Tetragonal NbCuZn2 from first principles

The starting structure is a calculated one from the Alexandria database (agm001129852).

How was it computed?
The geometry is from r2SCAN (our DFT code, 500 eV cutoff) under symmetry constraints. Values from the hybrid HSE06 (our DFT code) follow a separate relaxation.

Computing times, on virtual CPUs of a shared Intel Xeon server
Method | k-points | One run
r2SCAN (our DFT code) | 14×14×5 | 59 s on 1 CPU
r2SCAN-L (VASP) | 14×14×5 | not given
r2SCAN+SOC (our DFT code) | 14×14×5 | 83 s on 1 CPU
HSE06 (our DFT code) | 11×11×4 | 69 s on 2 CPUs
HISS (our DFT code) | 11×11×4 | 60 s on 2 CPUs
One run is the wall time to compute the 4-atom cell from scratch, at fixed geometry with those k-points, plus any analysis of its bands, orbitals and charges, which differs between methods.

The plasma energy is the unscreened one, from the bands' slopes on the Fermi surface, which was sampled on a fine grid of its own, and not on the k-mesh. It is not the plasmon's energy, which is shifted by transitions between bands. Among metals that have been measured, Drude fits to optical data mostly come within 10% of such values for simple and noble metals. They are up to about 40% lower for transition metals and their compounds, and lower still for strongly correlated ones. The mean over directions is a root mean square. The resistivity is only the part that phonons cause in a perfect, ordered crystal, by the Boltzmann equation with harmonic phonons and no thermal expansion. In tests, half of 74 compounds measured 1.1 to 2 times r2SCAN's value, or 1.2 to 2.1 times PBEsol's, in part from their defects. A quarter measured more, carbides often several times as much, and a few about a third less than was computed. The mean over directions is the inverse of the mean conductivity, and is near a polycrystal's value. HSE06 tends to make a metal's bands too wide and its moments too large, so a GGA is often nearer to measurement.

Where are the atoms?
The crystal is tetragonal (P4/mmm). Its primitive cell in POSCAR format:
NbCuZn2
1.0
2.8105 0 0
0 2.8105 0
0 0 7.1682
Cu Zn Nb
1 2 1
Direct
0 0 0.5
0.5 0.5 0.2807
0.5 0.5 0.7193
0 0 0

What does the calculation predict?
Method | Formation energy (eV/atom) | Volume per atom (Å³) | Resistivity from phonons at 300 K (mean over directions), in μΩ cm | Drude plasma energy (mean over directions), in eV
r2SCAN | −0.125 | 14.16 | 9.21 | 6.15
HSE06 | −0.120 | 14.53 | n/a | n/a

It has no band gap in r2SCAN. It has none in HSE06 or HISS either.

What is known of its stability?
At 0 K, r2SCAN finds no imaginary vibration in a supercell of 200 atoms, though the machine-learned potential PET-OMAD-S finds almost no stiffness against one strain.